Relaxed structures: InAl5N6

In InAl5N6, every In atom was replaced by Sc or Ga. Each began in the structure of InAl5N6, and the atoms and the lattice relaxed within its symmetry.

ScAl5N6 (P3m1), relaxed in PBEsol (VASP):
{"group": "P3m1", "cell": {"a": 3.168, "c": 15.259}, "sites": [["Al", "1a", 0, 0, 0.1716], ["Al", "1a", 0, 0, 0.4948], ["Al", "1c", "2/3", "1/3", 0.0103], ["Al", "1c", "2/3", "1/3", 0.3332], ["Al", "1c", "2/3", "1/3", 0.6562], ["N", "1a", 0, 0, 0.2965], ["N", "1a", 0, 0, 0.6197], ["N", "1a", 0, 0, 0.9726], ["N", "1c", "2/3", "1/3", 0.1351], ["N", "1c", "2/3", "1/3", 0.4581], ["N", "1c", "2/3", "1/3", 0.7799], ["Sc", "1a", 0, 0, 0.832]]}

GaAl5N6 (P3m1), held on the lattice of InAl5N6, relaxed in PBEsol (VASP):
{"group": "P3m1", "cell": {"a": 3.175, "c": 15.456}, "sites": [["Al", "1a", 0, 0, 0.1682], ["Al", "1a", 0, 0, 0.4987], ["Al", "1c", "2/3", "1/3", 0.0028], ["Al", "1c", "2/3", "1/3", 0.3334], ["Al", "1c", "2/3", "1/3", 0.6639], ["Ga", "1a", 0, 0, 0.8339], ["N", "1a", 0, 0, 0.2938], ["N", "1a", 0, 0, 0.6243], ["N", "1a", 0, 0, 0.9639], ["N", "1c", "2/3", "1/3", 0.1285], ["N", "1c", "2/3", "1/3", 0.4591], ["N", "1c", "2/3", "1/3", 0.7895]]}
